Relaxed structures: Fe2Co4ZnSi

In Fe2Co4ZnSi, every Zn atom was replaced by Ag, Cd or In. Each began in the structure of Fe2Co4ZnSi, and the atoms and the lattice relaxed within its symmetry.

Fe2Co4CdSi (R-3m), held on the lattice of Fe2Co4ZnSi, spin-polarized, relaxed in PBEsol (VASP):
{"group": "R-3m", "cell": {"a": 3.942, "c": 19.325}, "sites": [["Cd", "3a", 0, 0, 0], ["Co", "6c", 0, 0, 0.1312], ["Co", "6c", 0, 0, 0.3843], ["Fe", "6c", 0, 0, 0.2507], ["Si", "3b", 0, 0, 0.5]]}
